Relaxed structures: AgCuGa2Se2Te2

Superlattices of AgCuGa2Se2Te2 and AgCuAl2Se2Te2 were built with (010) interfaces. Each has n planes of Ga and then n of Al, and n was varied. Indices refer to the conventional cell of the ordered crystal (C2). Each stands free: its atoms and lattice relaxed, so the two kinds of layer share one in-plane lattice. The two pure crystals are given unstrained, in the same structure.

AgCuGa2Se2Te2 (C2), relaxed in HSE06 (VASP):
{"group": "C2", "cell": {"a": 8.485, "b": 11.62, "c": 5.969, "beta": 134.26}, "sites": [["Ag", "2a", 0, 0.9954, 0], ["Cu", "2b", 0, 0.7707, 0.5], ["Ga", "2a", 0, 0.5012, 0], ["Ga", "2b", 0, 0.2644, 0.5], ["Se", "4c", 0.2276, 0.3783, 0.4648], ["Te", "4c", 0.2383, 0.6396, 0.9905]]}

AgCuGa2Se2Te2 (C2), relaxed in PBEsol (VASP):
{"group": "C2", "cell": {"a": 8.348, "b": 11.616, "c": 5.894, "beta": 134.42}, "sites": [["Ag", "2a", 0, 0.9943, 0], ["Cu", "2b", 0, 0.7715, 0.5], ["Ga", "2a", 0, 0.5017, 0], ["Ga", "2b", 0, 0.2642, 0.5], ["Se", "4c", 0.2371, 0.3781, 0.4727], ["Te", "4c", 0.2378, 0.6398, 0.982]]}

AgCuAlGaSe2Te2 (C2), 1 + 1 superlattice, relaxed in PBEsol (VASP):
{"group": "C2", "cell": {"a": 8.349, "b": 11.605, "c": 5.899, "beta": 134.49}, "sites": [["Ag", "2a", 0, 0.9965, 0], ["Al", "2a", 0, 0.4986, 0], ["Cu", "2b", 0, 0.7725, 0.5], ["Ga", "2b", 0, 0.2632, 0.5], ["Se", "4c", 0.2357, 0.3789, 0.472], ["Te", "4c", 0.2352, 0.6395, 0.9817]]}

AgCuAlGaSe2Te2 (C2), 1 + 1 superlattice, relaxed in r2SCAN (VASP):
{"group": "C2", "cell": {"a": 8.439, "b": 11.591, "c": 5.951, "beta": 134.35}, "sites": [["Ag", "2a", 0, 0.9962, 0], ["Al", "2a", 0, 0.4987, 0], ["Cu", "2b", 0, 0.7716, 0.5], ["Ga", "2b", 0, 0.2637, 0.5], ["Se", "4c", 0.2293, 0.379, 0.4644], ["Te", "4c", 0.2352, 0.6397, 0.9865]]}

AgCuAlGaSe2Te2 (P2), 2 + 2 superlattice, relaxed in PBEsol (VASP):
{"group": "P2", "cell": {"a": 5.9, "b": 11.586, "c": 5.962, "beta": 90.51}, "sites": [["Ag", "1a", 0, 0.997, 0], ["Ag", "1d", 0.5, 0.4925, 0.5], ["Al", "1c", 0.5, 0.2675, 0], ["Al", "1d", 0.5, 0.999, 0.5], ["Cu", "1b", 0, 0.2696, 0.5], ["Cu", "1c", 0.5, 0.7721, 0], ["Ga", "1a", 0, 0.5023, 0], ["Ga", "1b", 0, 0.7637, 0.5], ["Se", "2e", 0.2351, 0.3769, 0.765], ["Se", "2e", 0.2637, 0.8791, 0.7359], ["Te", "2e", 0.2502, 0.1402, 0.2624], ["Te", "2e", 0.2567, 0.6396, 0.2382]]}

AgCuAlGaSe2Te2 (P2), 2 + 2 superlattice, relaxed in r2SCAN (VASP):
{"group": "P2", "cell": {"a": 5.951, "b": 11.583, "c": 6.037, "beta": 90.56}, "sites": [["Ag", "1a", 0, 0.9968, 0], ["Ag", "1d", 0.5, 0.4926, 0.5], ["Al", "1c", 0.5, 0.2676, 0], ["Al", "1d", 0.5, 0.9993, 0.5], ["Cu", "1b", 0, 0.2689, 0.5], ["Cu", "1c", 0.5, 0.7709, 0], ["Ga", "1a", 0, 0.5021, 0], ["Ga", "1b", 0, 0.7644, 0.5], ["Se", "2e", 0.2355, 0.3766, 0.7715], ["Se", "2e", 0.2651, 0.8793, 0.7295], ["Te", "2e", 0.2519, 0.64, 0.2382], ["Te", "2e", 0.2548, 0.1405, 0.2624]]}

AgCuAl2Se2Te2 (C2), relaxed in PBEsol (VASP):
{"group": "C2", "cell": {"a": 8.353, "b": 11.559, "c": 5.912, "beta": 134.52}, "sites": [["Ag", "2a", 0, 0.9953, 0], ["Al", "2a", 0, 0.4995, 0], ["Al", "2b", 0, 0.2671, 0.5], ["Cu", "2b", 0, 0.7701, 0.5], ["Se", "4c", 0.2337, 0.3779, 0.4696], ["Te", "4c", 0.238, 0.6399, 0.9873]]}

AgCuAl2Se2Te2 (C2), relaxed in r2SCAN (VASP):
{"group": "C2", "cell": {"a": 8.44, "b": 11.546, "c": 5.956, "beta": 134.33}, "sites": [["Ag", "2a", 0, 0.9955, 0], ["Al", "2a", 0, 0.4994, 0], ["Al", "2b", 0, 0.2675, 0.5], ["Cu", "2b", 0, 0.769, 0.5], ["Se", "4c", 0.2265, 0.3778, 0.4621], ["Te", "4c", 0.238, 0.6403, 0.9925]]}
